Relaxed structures: KAuS2O8

In KAuS2O8, every S atom was replaced by Se or Te. Each began in the structure of KAuS2O8, and the atoms and the lattice relaxed within its symmetry.

KAuS2O8 (P-1), relaxed in PBEsol (VASP):
{"group": "P-1", "cell": {"a": 4.251, "b": 5.048, "c": 8.77, "alpha": 74.64, "beta": 85.76, "gamma": 71.94}, "sites": [["Au", "1g", 0, 0.5, 0.5], ["K", "1a", 0, 0, 0], ["O", "2i", 0.2048, 0.7298, 0.5919], ["O", "2i", 0.2498, 0.6095, 0.3037], ["O", "2i", 0.3001, 0.4362, 0.8719], ["O", "2i", 0.494, 0.8594, 0.7642], ["S", "2i", 0.4319, 0.6086, 0.7392]]}

KAuSe2O8 (P-1), relaxed in PBEsol (VASP):
{"group": "P-1", "cell": {"a": 4.377, "b": 5.855, "c": 9.193, "alpha": 106.38, "beta": 97.64, "gamma": 99.23}, "sites": [["Au", "1b", 0, 0, 0.5], ["K", "1a", 0, 0, 0], ["O", "2i", 0.1315, 0.4518, 0.2047], ["O", "2i", 0.2054, 0.9595, 0.317], ["O", "2i", 0.3417, 0.2915, 0.6042], ["O", "2i", 0.4842, 0.2129, 0.8935], ["Se", "2i", 0.375, 0.7103, 0.2455]]}

KAuSe2O8 (P-1), held on the lattice of KAuS2O8, relaxed in PBEsol (VASP):
{"group": "P-1", "cell": {"a": 4.258, "b": 5.061, "c": 8.79, "alpha": 74.23, "beta": 85.45, "gamma": 71.5}, "sites": [["Au", "1g", 0, 0.5, 0.5], ["K", "1a", 0, 0, 0], ["O", "2i", 0.2019, 0.7461, 0.5737], ["O", "2i", 0.203, 0.6195, 0.2923], ["O", "2i", 0.2809, 0.4478, 0.8994], ["O", "2i", 0.4864, 0.9249, 0.7612], ["Se", "2i", 0.4326, 0.6289, 0.7457]]}
